Relaxed structures: YScSiO5

One point defect at a time was put into YScSiO5: O vacancy (site 2 of 10); O vacancy (site 9 of 10); Y interstitial. The perfect cell has 32 atoms. Its lattice was held, and the atoms relaxed.

YScSiO5 (C2), relaxed in PBEsol:
{"group": "C2", "cell": {"a": 13.997, "b": 6.548, "c": 10.204, "beta": 121.6}, "sites": [["O", "4c", 0.0108, 0.4223, 0.6453], ["O", "4c", 0.0173, 0.6061, 0.1407], ["O", "4c", 0.0804, 0.968, 0.395], ["O", "4c", 0.0911, 0.0108, 0.8749], ["O", "4c", 0.1207, 0.2974, 0.0649], ["O", "4c", 0.1314, 0.719, 0.6228], ["O", "4c", 0.1902, 0.926, 0.1708], ["O", "4c", 0.1973, 0.6414, 0.9359], ["O", "4c", 0.2077, 0.325, 0.4316], ["O", "4c", 0.2175, 0.0844, 0.6948], ["Sc", "4c", 0.0426, 0.7405, 0.7367], ["Sc", "4c", 0.1366, 0.6223, 0.0864], ["Si", "4c", 0.1815, 0.9029, 0.5678], ["Si", "4c", 0.1829, 0.0931, 0.0473], ["Y", "4c", 0.0406, 0.2525, 0.2189], ["Y", "4c", 0.1462, 0.3884, 0.5948]]}

A neutral O vacancy (site 2 of 10) in YScSiO5 (C2), 32-atom cell, relaxed in r2SCAN:
31
Lattice="0 -6.5707 0 -7.0071 3.2854 -0.0087 -1.6284 3.2854 -8.7393" pbc="T T T"
Si -6.331 0.62 -8.327
O -4.75 0.928 -8.176
O -7.288 1.955 -8.19
Sc -7.154 4.097 -7.946
O -3.586 3.371 -7.66
O -2.129 0.709 -7.574
O -6.881 -0.46 -7.245
Y -2.231 -1.626 -6.833
Sc -3.634 1.584 -6.469
O -6.29 3.857 -6.027
O -3.679 -0.496 -5.645
O -5.485 1.467 -5.447
O -2.62 -3.511 -5.288
Y -5.869 -0.697 -5.186
O -1.019 -1.138 -4.983
Si -6.483 2.651 -4.957
Si -2.141 -3.937 -3.791
O -7.618 -1.185 -3.798
Y -2.783 -0.726 -3.548
O -6.024 3.041 -3.444
O -3.128 1.442 -3.293
O -4.978 -0.503 -3.066
O -2.291 -2.736 -2.706
Sc -4.982 1.594 -2.286
Y -6.427 -1.693 -1.937
O -1.767 -0.487 -1.481
O -5.041 -3.227 -1.077
Sc -1.482 -2.488 -0.782
O -1.364 -4.623 -0.589
O -3.905 0.91 -0.561
Si -2.319 0.612 -0.416

A neutral O vacancy (site 2 of 10) in YScSiO5 (C2), 32-atom cell, relaxed in PBEsol:
31
Lattice="0 -6.5477 0 -6.9984 3.2739 -0.0147 -1.6339 3.2739 -8.6947" pbc="T T T"
Si -6.33 0.619 -8.282
O -7.297 1.957 -8.156
O -4.741 0.931 -8.137
Sc -7.156 4.089 -7.909
O -3.588 3.359 -7.614
O -2.134 0.707 -7.539
O -6.883 -0.463 -7.195
Y -2.239 -1.613 -6.808
Sc -3.632 1.576 -6.432
O -6.282 3.844 -6.014
O -3.678 -0.493 -5.619
O -5.482 1.448 -5.422
O -2.62 -3.494 -5.274
Y -5.855 -0.705 -5.16
O -1.041 -1.135 -4.961
Si -6.488 2.639 -4.936
Si -2.13 -3.925 -3.774
O -7.593 -1.19 -3.786
Y -2.791 -0.729 -3.534
O -6.021 3.033 -3.418
O -3.126 1.427 -3.275
O -4.973 -0.506 -3.053
O -2.284 -2.721 -2.682
Sc -4.976 1.588 -2.29
Y -6.42 -1.685 -1.925
O -1.759 -0.487 -1.489
O -5.042 -3.223 -1.082
Sc -1.481 -2.469 -0.777
O -1.355 -4.594 -0.584
O -3.915 0.91 -0.566
Si -2.321 0.613 -0.421

A neutral O vacancy (site 9 of 10) in YScSiO5 (C2), 32-atom cell, relaxed in r2SCAN:
31
Lattice="0 -6.5707 0 -7.0071 3.2854 -0.0087 -1.6284 3.2854 -8.7393" pbc="T T T"
Si -6.319 0.618 -8.33
O -4.741 0.963 -8.165
O -7.287 1.94 -8.163
Sc -7.152 4.08 -7.997
O -2.137 0.725 -7.511
O -6.849 -0.494 -7.273
Y -2.241 -1.608 -6.856
Sc -3.653 1.496 -6.408
O -6.298 3.814 -6.069
O -3.684 -0.5 -5.653
O -2.641 -3.488 -5.379
O -5.53 1.422 -5.44
Y -5.866 -0.754 -5.194
O -1.046 -1.129 -4.977
Si -6.503 2.633 -4.967
Si -2.168 -3.888 -3.851
O -7.643 -1.145 -3.82
Y -2.749 -0.679 -3.499
O -6.032 3.062 -3.466
O -3.186 1.495 -3.407
O -4.944 -0.522 -3.101
O -2.317 -2.717 -2.735
Sc -4.975 1.583 -2.281
Y -6.426 -1.643 -1.93
O -1.751 -0.477 -1.424
O -6.487 0.696 -1.238
O -5.034 -3.194 -1.092
Sc -1.45 -2.492 -0.768
O -3.865 0.91 -0.553
O -1.342 -4.623 -0.55
Si -2.273 0.559 -0.223

A neutral O vacancy (site 9 of 10) in YScSiO5 (C2), 32-atom cell, relaxed in PBEsol:
31
Lattice="0 -6.5477 0 -6.9984 3.2739 -0.0147 -1.6339 3.2739 -8.6947" pbc="T T T"
Si -6.315 0.618 -8.285
O -4.731 0.973 -8.121
O -7.296 1.943 -8.126
Sc -7.156 4.073 -7.966
O -2.144 0.723 -7.472
O -6.85 -0.497 -7.224
Y -2.247 -1.593 -6.829
Sc -3.653 1.487 -6.366
O -6.288 3.8 -6.059
O -3.685 -0.501 -5.626
O -2.639 -3.467 -5.374
O -5.531 1.4 -5.415
Y -5.852 -0.763 -5.169
O -1.068 -1.123 -4.952
Si -6.507 2.622 -4.946
Si -2.16 -3.873 -3.839
O -7.62 -1.144 -3.806
Y -2.755 -0.681 -3.48
O -3.19 1.481 -3.409
O -6.027 3.058 -3.442
O -4.938 -0.523 -3.087
O -2.318 -2.706 -2.711
Sc -4.972 1.575 -2.281
Y -6.418 -1.633 -1.916
O -1.747 -0.479 -1.428
O -6.479 0.69 -1.239
O -5.03 -3.184 -1.098
Sc -1.443 -2.482 -0.761
O -3.872 0.914 -0.559
O -1.332 -4.603 -0.539
Si -2.275 0.549 -0.213

A neutral Y interstitial in YScSiO5 (C2), 32-atom cell, spin-polarized, relaxed in r2SCAN:
33
Lattice="0 -6.5707 0 -7.0071 3.2854 -0.0087 -1.6284 3.2854 -8.7393" pbc="T T T"
Si -6.146 0.464 -8.504
O -4.706 1.179 -8.414
O -7.368 1.506 -8.024
Sc -6.899 3.782 -7.951
O -3.374 3.523 -7.714
O -6.133 -0.837 -7.524
O -1.933 1.085 -7.55
Y -2.467 -1.072 -6.997
Sc -3.949 1.822 -6.453
Y -8.087 -0.344 -6.358
O -5.775 3.159 -6.187
O -3.738 -0.105 -5.587
O -1.168 -0.788 -5.184
O -6.247 0.775 -5.247
Y -5.506 -1.337 -5.128
O -2.94 -3.058 -4.995
Si -6.589 2.319 -5.015
O -0.792 -4.413 -3.925
Si -2.266 -3.732 -3.648
Y -2.697 -0.55 -3.553
O -6.064 2.924 -3.597
O -3.218 1.609 -3.204
O -4.872 -0.719 -3.078
O -2.142 -2.519 -2.589
Sc -5.046 1.455 -2.321
Y -6.514 -1.723 -1.979
O -1.361 -0.185 -1.559
O -5.022 -3.286 -1.234
O -6.381 0.476 -1.208
Sc -1.261 -2.225 -0.732
O -3.768 0.689 -0.717
O -1.437 -4.378 -0.567
Si -2.182 0.732 -0.47

A neutral Y interstitial in YScSiO5 (C2), 32-atom cell, spin-polarized, relaxed in PBEsol:
33
Lattice="0 -6.5477 0 -6.9984 3.2739 -0.0147 -1.6339 3.2739 -8.6947" pbc="T T T"
Si -6.16 0.453 -8.453
O -4.725 1.201 -8.377
O -7.395 1.48 -7.945
Sc -6.928 3.776 -7.928
O -3.397 3.544 -7.664
O -6.098 -0.853 -7.465
O -1.955 1.158 -7.454
Y -2.469 -1.034 -6.983
Sc -3.937 1.821 -6.467
Y -8.045 -0.308 -6.319
O -5.777 3.149 -6.185
O -3.708 -0.057 -5.54
O -1.185 -0.851 -5.154
O -6.204 0.761 -5.227
Y -5.468 -1.336 -5.115
O -2.954 -3.166 -5.026
Si -6.579 2.307 -5
O -0.771 -4.425 -3.939
Si -2.252 -3.745 -3.638
O -6.048 2.928 -3.582
Y -2.701 -0.538 -3.53
O -4.872 -0.707 -3.059
O -3.19 1.588 -3.12
O -2.126 -2.497 -2.609
Sc -5.051 1.43 -2.319
Y -6.516 -1.721 -1.988
O -1.363 -0.182 -1.558
O -5.046 -3.283 -1.23
O -6.38 0.461 -1.185
Sc -1.265 -2.205 -0.726
O -3.796 0.682 -0.717
O -1.443 -4.336 -0.581
Si -2.201 0.746 -0.476
